Crystal record: CsKPtC2 (P2/m)

This crystal was modelled from Cs2PtC2 (P-3m1) by making a 1 + 1 superlattice of Cs and K (11-20) planes.

VASP relaxed the cell in r2SCAN, with PBE PAW potentials (C, K_sv, Cs_sv, Pt), a 520 eV cutoff, Gaussian smearing of 0.02 eV. That geometry also served for the hybrid HSE06@PBE (GPAW). A copy was also relaxed with PBEsol (VASP).

Computing times, on virtual CPUs of a shared server
Method | k-points | One run
r2SCAN (VASP) | 5×5×3 | not given
r2SCAN (GPAW) | 5×5×3 | 3.3 min on 4 CPUs
PBEsol (VASP) | 5×5×3 | not given
rSCAN (Quantum ESPRESSO) | 5×5×3 | not given
HSE06@PBE (GPAW) | 3×3×2 | 2.8 min on 2 CPUs
One run is the wall time to compute the 10-atom cell from scratch, at fixed geometry with those k-points, plus any analysis of its bands, orbitals and charges, which differs between methods.

Spin-orbit coupling is left out of the properties listed below, though the crystal holds Pt. The formation energy's elemental references include diamond-cubic C.

The crystal is monoclinic (P2/m). Its primitive cell in extended XYZ format, in Å:
10
Lattice="-5.203 0.0125 0 0 0 -5.4496 0.0227 -9.5014 0" pbc="T T T"
C -3.235 -0.023 0
C -3.225 -4.713 -2.725
C -1.946 -9.466 0
C -1.955 -4.775 -2.725
K -3.829 -3.161 0
K -1.351 -6.328 0
Cs -3.683 -7.893 -2.725
Cs -1.497 -1.596 -2.725
Pt 0 0 0
Pt 0.011 -4.751 -2.725

At 0 K, the machine-learned potential PET-OMAD-S finds no imaginary vibration in a supercell of 40 atoms.

Property | r2SCAN | HSE06@PBE | PBEsol
Band gap (eV) | 0.78 | 1.43 | 0.66
Formation energy (eV/atom) | −0.202 | n/a | −0.026
Volume per atom (Å³) | 26.94 | n/a | 26.17
Harmonic-mean electron mass (m_e) | 0.258 | n/a | 0.243
Harmonic-mean hole mass (m_e) | 0.40 | n/a | 0.38

In r2SCAN the gap is direct in this ordered cell; the valence edge is mainly Pt d; the conduction edge is mainly Pt p and C p.